Crystal record: Zn3CdS2Se2 (Fmm2)

Zn3CdS2Se2 was modelled from Cd2SSe (P-4m2; itself made from CdS by substitution) by replacing 75% of the Cd by Zn in an ordered pattern.

How was it computed?
The geometry is from PBE (Quantum ESPRESSO, 45 Ry cutoff) under symmetry constraints. Single-point runs followed with PBE+D3(BJ)+U (VASP; U = 7.5 eV on Zn d). Values from the machine-learned potential PET-OMat-S follow a separate relaxation.

Computing times, on virtual CPUs of a shared server
Method | k-points | One run
PBE (Quantum ESPRESSO) | 5×5×5 | 2.2 min on 4 CPUs
PBE+D3(BJ)+U (VASP) | 5×5×5 | not given
PET-OMat-S | n/a | under 1 s on 1 CPU
One run is the wall time to compute the 8-atom cell from scratch, at fixed geometry with those k-points, plus any analysis of its bands, orbitals and charges, which differs between methods.

The formation energy's elemental references include the S8 molecule.

Where are the atoms?
The crystal is orthorhombic (Fmm2). Its primitive cell in extended XYZ format, in Å:
8
Lattice="4.0266 0 4.0476 4.0266 0 -4.0476 -4.0266 5.6906 0" pbc="T T T"
S 2.013 2.779 -1.909
S 2.013 2.779 1.909
Se 7.937 0.072 0
Se 4.143 0.072 0
Cd -2.013 4.207 0
Zn 2.013 4.177 0
Zn 4.027 1.493 2.024
Zn 4.027 1.493 -2.024

What does the calculation predict?
Band gap (eV): PBE gives 1.16, PBE+D3(BJ)+U gives 1.44
Formation energy (eV/atom): PBE gives −0.711, PET-OMat-S gives −0.716
Volume per atom (Å³): PBE gives 23.19, PET-OMat-S gives 23.26
Bulk modulus (GPa): PET-OMat-S gives 58
Harmonic-mean electron mass (m_e): PBE+D3(BJ)+U gives 0.135

In PBE the gap is direct in this ordered cell; the valence edge is mainly Se p and S p. The force field Stillinger-Weber disagrees on the bulk modulus, giving 77 GPa.

What is known of its stability?
At 0 K, PET-OMat-S finds no imaginary vibration in a supercell of 64 atoms. Its PBE energy of mixing from Cd2SSe and Zn2SSe in the P-4m2 structure is +8 meV/atom.